Computed properties of Ga8Te3Se5 (Cm)

The starting structure is that of GaSe (R3m), with 3/8 of the Se replaced by Te in one ordered arrangement.

How was it computed?
We optimised the atoms and lattice with plane-wave r2SCAN+D3(BJ) in our DFT code, keeping the symmetry. For comparison we relaxed it with the hybrid HSE06+D3 (VASP).

Computing times, on virtual CPUs of a shared AMD EPYC server
Method | k-points | One run
r2SCAN+D3(BJ) (our DFT code) | 6×6×2 | 2.5 min on 2 CPUs
r2SCAN+D3(BJ) (VASP) | 6×6×2 | not given
r2SCAN+rVV10 (our DFT code) | 6×6×2 | 1.7 min on 2 CPUs
r2SCAN-L (VASP) | 6×6×2 | not given
HSE06+D3 (VASP) | 3×3×1 | not given
HISS (our DFT code) | 4×4×1 | 2.4 min on 2 CPUs
One run is the wall time to compute the 16-atom cell from scratch, at fixed geometry with those k-points, plus any analysis of its bands, orbitals and charges, which differs between methods. Semilocal runs correct the energies, forces and stresses of HSE06+D3 (VASP) for a coarse k-mesh, and a single run's time leaves them out.

Spin-orbit coupling is left out of the properties listed below, though the crystal holds Te. HSE06+D3 (VASP): In tests on layered crystals, this functional mostly had a layer's own lattice within 1%, but put the layers 2 to 3% too far apart. The HSE06+D3 k-mesh is coarse, which can put its gap about 0.1 eV off.

What does the calculation predict?
Property | Method and value
Band gap (eV) | r2SCAN+D3(BJ) gives 1.05, HSE06+D3 gives 1.45
Formation energy (eV/atom) | r2SCAN+D3(BJ) gives −0.559
Volume per atom (Å³) | r2SCAN+D3(BJ) gives 26.74, HSE06+D3 gives 27.12
Harmonic-mean electron mass (m_e) | r2SCAN+D3(BJ) gives 0.151

In r2SCAN+D3(BJ) the gap is direct; the valence edge is mainly Se p and Te p. rVV10 in our DFT code disagrees on the band gap, giving 0.20 eV. Local-orbital LDA in the program CP2K disagrees on the band gap, giving 0.45 eV.

What is known of its stability?
At 0 K, the machine-learned potential PET-OMAD-S+D3(BJ) finds no imaginary vibration in a supercell of 32 atoms.

Where are the atoms?
data_Ga8Te3Se5
_symmetry_space_group_name_H-M 'Cm'
_symmetry_Int_Tables_number 8
_cell_length_a 16.564
_cell_length_b 3.885
_cell_length_c 13.413
_cell_angle_alpha 90
_cell_angle_beta 97.55
_cell_angle_gamma 90
loop_
_atom_site_label
_atom_site_fract_x
_atom_site_fract_y
_atom_site_fract_z
Ga1 0.9221 0 0.9865
Ga2 0.5692 0 0.7671
Ga3 0.421 0 0.7396
Ga4 0.0724 0 0.5139
Ga5 0.9247 0 0.4884
Ga6 0.5727 0 0.2587
Ga7 0.425 0 0.2366
Ga8 0.0697 0 0.0059
Se1 0.8526 0 0.8102
Se2 0.1375 0 0.8555
Se3 0.3572 0 0.5602
Se4 0.8585 0 0.3101
Se5 0.356 0 0.0598
Te1 0.6522 0 0.6139
Te2 0.1529 0 0.358
Te3 0.6523 0 0.1017